Computed properties of K3NaTe2O8 (P-3m1)

This crystal was modelled from K3NaS2O8 (P-3m1) by replacing S by Te.

How was it computed?
VASP relaxed the cell in PBEsol, with PBE PAW potentials (O, Na_pv, K_sv, Te), a 520 eV cutoff, Gaussian smearing of 0.02 eV. That geometry also served for the hybrid HSE03 (VASP). A copy was also relaxed with the machine-learned potential MACE-MPA-0.

Computing times, on virtual CPUs of a shared server
Method | k-points | Work | Runs | Total CPU time
PBEsol (VASP) | 6×6×4 | 3 cells of 14 atoms, relaxed, some with phonons, elastic constants and permittivity | 115 | 18 h
r2SCAN (VASP) | 6×6×4 | 3 cells of 14 atoms, fixed geometry | 10 | 52 min
HSE03 (VASP) | 3×3×2 | 3 cells of 14 atoms, fixed geometry | 3 | 77 min
MACE-MPA-0 | n/a | 3 cells of 14 atoms, relaxed, some with phonons and elastic constants | 80 | 1 min
This crystal was computed as one of a series. A total includes any relaxation, mostly from another method's geometry, and further runs for band edges, spin states, other properties or references, whose cells and meshes can differ.

Spin-orbit coupling is left out of the properties listed below, though the crystal holds Te.

Where are the atoms?
The crystal is trigonal (P-3m1). Its primitive cell in extended XYZ format, in Å:
14
Lattice="6.06 0 0 -3.03 5.2481 0 0 0 7.7031" pbc="T T T"
O -1.474 4.35 6.159
O 0 1.797 6.159
O 1.474 4.35 6.159
O 1.556 0.898 1.544
O 3.03 3.451 1.544
O 4.504 0.898 1.544
O 3.03 1.749 4.063
O 0 3.499 3.64
Na 0 0 0
Te 3.03 1.749 2.239
Te 0 3.499 5.464
K 0 3.499 1.152
K 0 0 3.852
K 3.03 1.749 6.551

What does the calculation predict?
Property | Method and value
Band gap (eV) | PBEsol gives 2.47, HSE03 gives 3.99
Formation energy (eV/atom) | PBEsol gives −1.430, MACE-MPA-0 gives −1.552
Volume per atom (Å³) | PBEsol gives 17.50, MACE-MPA-0 gives 18.74
Bulk modulus (GPa) | MACE-MPA-0 gives 28
Harmonic-mean electron mass (m_e) | PBEsol gives 0.534
Mean electronic permittivity | PBEsol gives 2.79

In PBEsol the gap is direct; the valence edge is mainly O p.

What is known of its stability?
At 0 K, PBEsol finds it unstable, with imaginary vibration at the zone centre (down to 46i cm⁻¹).